Monoclinic Ba4Ca2FeRuSe12 from first principles

Ba4Ca2FeRuSe12 was derived from Ba2CaRuO6 (I4/m) by replacing O by Se, then replacing 50% of the Ru by Fe in an ordered pattern.

Method
PBEsol: plane-wave DFT (GPAW), gave the structure
HSE06: hybrid DFT (VASP), at the PBEsol geometry

Computing times, on virtual CPUs of a shared Intel Xeon server
Method | k-points | One run
PBEsol (GPAW) | 4×4×3 | 11 min on 8 CPUs
r2SCAN (GPAW) | 4×4×3 | 89 min on 8 CPUs
HSE06 (VASP) | 3×3×2 | not given
One run is the wall time to compute the 20-atom cell from scratch, at fixed geometry with those k-points, plus any analysis of its bands, orbitals and charges, which differs between methods.

A machine-learned potential finds that this structure, once disturbed, distorts and gains at least 36 meV per atom. The spins were started parallel, and another order may lie lower.

Properties
Property | PBEsol | HSE06
Band gap (eV) | 0.03 | 1.21
Formation energy (eV/atom) | −1.141 | n/a
Spin moment per atom (μB) | 0.20 | 0.20
Volume per atom (Å³) | 26.91 | n/a

The PBEsol gap is so narrow that the bands may be crossed or inverted. PBEsol+DMFT in the program w2dynamics has no result, as it moved more charge than its fixed density allows.

Stability
At 0 K, the machine-learned potential PET-OMat-S finds it unstable, with imaginary vibration at the zone centre (down to 120i cm⁻¹).

Structure
The crystal is monoclinic (C2/m). Its primitive cell in POSCAR format:
Ba4Ca2FeRuSe12
1.0
3.3568 -3.3608 5.9662
-3.3568 3.3608 5.9662
-6.7111 -6.719 0
Se Ca Fe Ru Ba
12 2 1 1 4
Direct
0.2554 0.2554 0
0.7732 0.7732 0.5
0.7446 0.7446 0
0.2268 0.2268 0.5
0.1186 0.8814 0.2714
0.6214 0.3786 0.7736
0.3786 0.6214 0.2264
0.8814 0.1186 0.7286
0.7699 0.2301 0.3841
0.2761 0.7239 0.8762
0.7239 0.2761 0.1238
0.2301 0.7699 0.6159
0 0 0
0.5 0.5 0.5
0.5 0.5 0
0 0 0.5
0.4988 0.0013 0.2488
0.0013 0.4988 0.7512
0.9987 0.5012 0.2488
0.5012 0.9987 0.7512